GeBi2Te4 (R3m)

The starting structure is that of GeSb2Te4 (R3m), with Sb replaced by Bi.

Method
Quantum ESPRESSO relaxed the cell in rev-vdW-DF2, with GBRV 1.5 ultrasoft PBE pseudopotentials, cutoffs of 45 Ry for the orbitals and 360 Ry for the density, and Gaussian smearing of 0.02 eV. That geometry also served for PBE (VASP) and all-electron PBEsol (FLEUR). A copy was also relaxed with r2SCAN+rVV10 (VASP).

Computing times, on virtual CPUs of a shared server
Method | k-points | One run
rev-vdW-DF2 (Quantum ESPRESSO) | 7×7×7 | 21 min on 8 CPUs
PBE (VASP) | 7×7×7 | not given
PBEsol (FLEUR) | 7×7×7 | not given
r2SCAN+rVV10 (VASP) | 7×7×7 | not given
One run is the wall time to compute the 7-atom cell from scratch, at fixed geometry with those k-points, plus any analysis of its bands, orbitals and charges, which differs between methods.

Spin-orbit coupling is left out of the properties listed below, though the crystal holds Bi and Te. In r2SCAN+rVV10, PBE and PBEsol, the valence edge lies off the points of symmetry and was only roughly located, which at times puts the hole mass 10% or more off.

Structure
Trigonal, R3m (No. 160, hexagonal axes), with a = 4.353 Å, c = 41.579 Å
Ge 3a (0, 0, 0.4306)
Te 3a (0, 0, 0.1307), 3a (0, 0, 0.8618), 3a (0, 0, 0.2886), 3a (0, 0, 0.7138)
Bi 3a (0, 0, 0.5707), 3a (0, 0, 0.0038)

Ge has 6 Te at 2.87 to 3.27 Å; Bi has 6 Te at 3.06 to 3.29 Å.

Properties
Method | Band gap (eV) | Formation energy (eV/atom) | Volume per atom (Å³) | Harmonic-mean hole mass (m_e)
rev-vdW-DF2 | 0.31 | −0.176 | 32.48 | n/a
r2SCAN+rVV10 | 0.48 | −0.187 | 32.76 | 0.58
PBE | 0.31 | n/a | n/a | 0.30
PBEsol | 0.30 | n/a | n/a | 0.30

In rev-vdW-DF2 the gap is indirect; the valence edge is mainly Te p and Bi p.

Experiment
The measured band gap is 0.18 eV at 10 K (Okamoto et al., 2012; on samples of about this composition whose sites are disordered), while rev-vdW-DF2 gives 0.31 eV.